Relaxed structures: InAs

In InAs, every In atom was replaced by Al or Ga. Each began in the structure of InAs, and the atoms and the lattice relaxed within its symmetry.

AlAs (P63mc), relaxed in revPBE (GPAW):
{"group": "P6_3mc", "cell": {"a": 4.07, "c": 6.686}, "sites": [["Al", "2b", "1/3", "2/3", 0.4996], ["As", "2b", "1/3", "2/3", 0.1249]]}

GaAs (P63mc), relaxed in revPBE (GPAW):
{"group": "P6_3mc", "cell": {"a": 4.095, "c": 6.743}, "sites": [["As", "2b", "1/3", "2/3", 0.1251], ["Ga", "2b", "1/3", "2/3", 0.4994]]}

GaAs (P63mc), held on the lattice of InAs, relaxed in revPBE (GPAW):
{"group": "P6_3mc", "cell": {"a": 4.39, "c": 7.211}, "sites": [["As", "2b", "1/3", "2/3", 0.1246], ["Ga", "2b", "1/3", "2/3", 0.4999]]}
